Relaxed structures: In2GaAlSb4

The amount of Sn in In2GaAlSb4 was varied, by putting it in place of one Sb atom (next to 2 Al and 2 In) in cells of 32, 16 and 8 atoms. In each cell the atoms and the lattice relaxed.

Sn substituting for Sb (next to 2 Al and 2 In) in In2GaAlSb4 (P-4m2), 6.25% Sn, relaxed in PBEsol (VASP):
32
Lattice="0 8.9382 0 -8.8721 0 0 4.4361 -4.4691 12.7774" pbc="T T T"
Al -4.436 0.008 0.013
Al -4.436 4.461 0.013
Al 0 4.477 0.002
Al 0 8.93 0.002
Sn 0 2.235 1.414
Sb -4.436 2.235 1.53
Sb -4.436 6.704 1.495
Sb 0 6.704 1.495
In -6.736 2.235 3.214
In -2.136 2.235 3.214
In -6.654 6.704 3.203
In -2.218 6.704 3.203
Sb -6.639 -0.002 4.906
Sb -2.233 -0.002 4.906
Sb -6.639 4.471 4.906
Sb -2.233 4.471 4.906
Ga -4.436 -0.01 6.417
Ga 0 -0.023 6.374
Ga -4.436 4.479 6.417
Ga 0 4.492 6.374
Sb 0 2.235 7.813
Sb -4.436 -2.235 7.904
Sb 0 -2.235 7.884
Sb -4.436 2.235 7.877
In -2.212 -2.235 9.604
In 2.212 -2.235 9.604
In -2.187 2.235 9.552
In 2.187 2.235 9.552
Sb -2.213 0.021 11.272
Sb 2.213 0.021 11.272
Sb -2.213 4.448 11.272
Sb 2.213 4.448 11.272

Sn substituting for Sb (next to 2 Al and 2 In) in In2GaAlSb4 (P-4m2), 12.5% Sn, relaxed in PBEsol (VASP):
16
Lattice="-4.4113 4.4714 0 -4.4113 -4.4714 0 0 -4.4714 12.8479" pbc="T T T"
Al -4.411 0.012 0.01
Al -4.411 4.46 0.01
Sn -4.411 -2.236 1.429
Sb -4.411 2.236 1.522
In -6.549 -2.236 3.232
In -2.273 -2.236 3.232
Sb -6.617 0 4.937
Sb -2.206 0 4.937
Ga -4.411 -4.462 6.44
Ga -4.411 -0.01 6.44
Sb -4.411 -6.707 7.897
Sb -4.411 -2.236 7.935
In -6.636 -2.236 9.634
In -2.187 -2.236 9.634
Sb -6.617 -4.471 11.324
Sb -2.206 -4.471 11.324

Sn substituting for Sb (next to 2 Al and 2 In) in In2GaAlSb4 (P-4m2), 25% Sn, relaxed in PBEsol (VASP):
8
Lattice="4.4091 0 0 0 4.4281 0 0 0 12.9902" pbc="T T T"
Sn 0 2.214 1.531
In 2.205 2.214 3.293
Sb 2.205 0 5.013
Ga 0 0 6.513
Sb 0 2.214 8
In 2.205 2.214 9.711
Sb 2.205 0 11.439
Al 0 0 12.956
